Crystal record: Fe9CoPtPd (Pm)

The starting structure is that of Fe3Pt (P4/mmm), with 1/3 of the Pt replaced by Pd and 1/3 of the Pt replaced by Co in one ordered arrangement.

Method
VASP relaxed the cell in PBEsol, with PBE PAW potentials (Fe, Co, Pd, Pt), a 450 eV cutoff, Gaussian smearing of 0.1 eV. A copy was also relaxed with the machine-learned potential PET-OMat-S.

Computing times, on virtual CPUs of a shared AMD EPYC server
Method | k-points | One run
PBEsol (VASP) | 6×8×4 | 3.4 min on 12 CPUs
PET-OMat-S | n/a | under 1 s on 1 CPU
One run is the wall time to compute the 12-atom cell from scratch, at fixed geometry with those k-points, plus any analysis of its bands, orbitals and charges, which differs between methods.

Bulk Fe9CoPtPd was computed with parallel spins. At its relaxed geometry under PBEsol, one antiparallel start ends about 335 meV per magnetic atom higher, and no other order was tried. The k-mesh alone can make changes of about 3% in the density of states, so its trend here is hardly resolved.

Properties
Property | PBEsol | PET-OMat-S
Formation energy (eV/atom) | 0.024 | −0.010
Spin moment per atom (μB) | 2.20 | n/a
Volume per atom (Å³) | 11.98 | 12.57
Bulk modulus (GPa) | n/a | 163

It has no band gap in PBEsol, and the states at the Fermi level are mainly Fe d.

Stability
At 0 K, PET-OMat-S finds no imaginary vibration in a supercell of 48 atoms. In PBEsol it is unstable against its elements.

Structure
The crystal is monoclinic (Pm). Its primitive cell in fractional coordinates:
a, b, c = 5.004, 4.025, 7.144 Å; α, β, γ = 90°, 92.07°, 90°
Fe 0.9993 0.5 0.9995
Fe 0.353 0 0.1545
Fe 0.8445 0 0.1648
Fe 0.6784 0.5 0.3236
Fe 0.0003 0 0.4999
Fe 0.5008 0 0.5001
Fe 0.3222 0.5 0.6771
Fe 0.6474 0 0.8456
Fe 0.1559 0 0.8343
Co 0.4997 0.5 0.9997
Pd 0.8152 0.5 0.6714
Pt 0.1834 0.5 0.3296